Relaxed structures: ScCu2

In ScCu2, every Sc atom was replaced by Ca, Ga or Sn. Each began in the structure of ScCu2, and the atoms and the lattice relaxed within its symmetry.

CaCu2 (I4/mmm), unstable to distortion according to a learned potential, relaxed in PBE (VASP):
{"group": "I4/mmm", "cell": {"a": 3.372, "c": 9.808}, "sites": [["Ca", "2a", 0, 0, 0], ["Cu", "4e", 0, 0, 0.2966]]}

CaCu2 (I4/mmm), unstable to distortion according to a learned potential, relaxed in r2SCAN (our DFT code):
{"group": "I4/mmm", "cell": {"a": 3.316, "c": 9.815}, "sites": [["Ca", "2a", 0, 0, 0], ["Cu", "4e", 0, 0, 0.2931]]}

GaCu2 (I4/mmm), unstable to distortion according to a learned potential, relaxed in PBEsol (our DFT code):
{"group": "I4/mmm", "cell": {"a": 3.046, "c": 8.035}, "sites": [["Cu", "4e", 0, 0, 0.3316], ["Ga", "2a", 0, 0, 0]]}

SnCu2 (I4/mmm), unstable to distortion according to a learned potential, relaxed in PBEsol (our DFT code):
{"group": "I4/mmm", "cell": {"a": 3.391, "c": 7.939}, "sites": [["Cu", "4e", 0, 0, 0.3278], ["Sn", "2a", 0, 0, 0]]}

SnCu2 (I4/mmm), unstable to distortion according to a learned potential, relaxed in PBE (VASP):
{"group": "I4/mmm", "cell": {"a": 3.465, "c": 8.06}, "sites": [["Cu", "4e", 0, 0, 0.3286], ["Sn", "2a", 0, 0, 0]]}

SnCu2 (I4/mmm), unstable to distortion according to a learned potential, relaxed in r2SCAN (our DFT code):
{"group": "I4/mmm", "cell": {"a": 3.422, "c": 7.949}, "sites": [["Cu", "4e", 0, 0, 0.3286], ["Sn", "2a", 0, 0, 0]]}

GaCu2 (I4/mmm), held on the lattice of ScCu2, relaxed in PBEsol (our DFT code):
{"group": "I4/mmm", "cell": {"a": 3.251, "c": 8.243}, "sites": [["Cu", "4e", 0, 0, 0.3278], ["Ga", "2a", 0, 0, 0]]}

GaCu2 (I4/mmm), held on the lattice of ScCu2, relaxed in PBE (VASP):
{"group": "I4/mmm", "cell": {"a": 3.311, "c": 8.384}, "sites": [["Cu", "4e", 0, 0, 0.3272], ["Ga", "2a", 0, 0, 0]]}

GaCu2 (I4/mmm), held on the lattice of ScCu2, relaxed in r2SCAN (our DFT code):
{"group": "I4/mmm", "cell": {"a": 3.27, "c": 8.317}, "sites": [["Cu", "4e", 0, 0, 0.3276], ["Ga", "2a", 0, 0, 0]]}
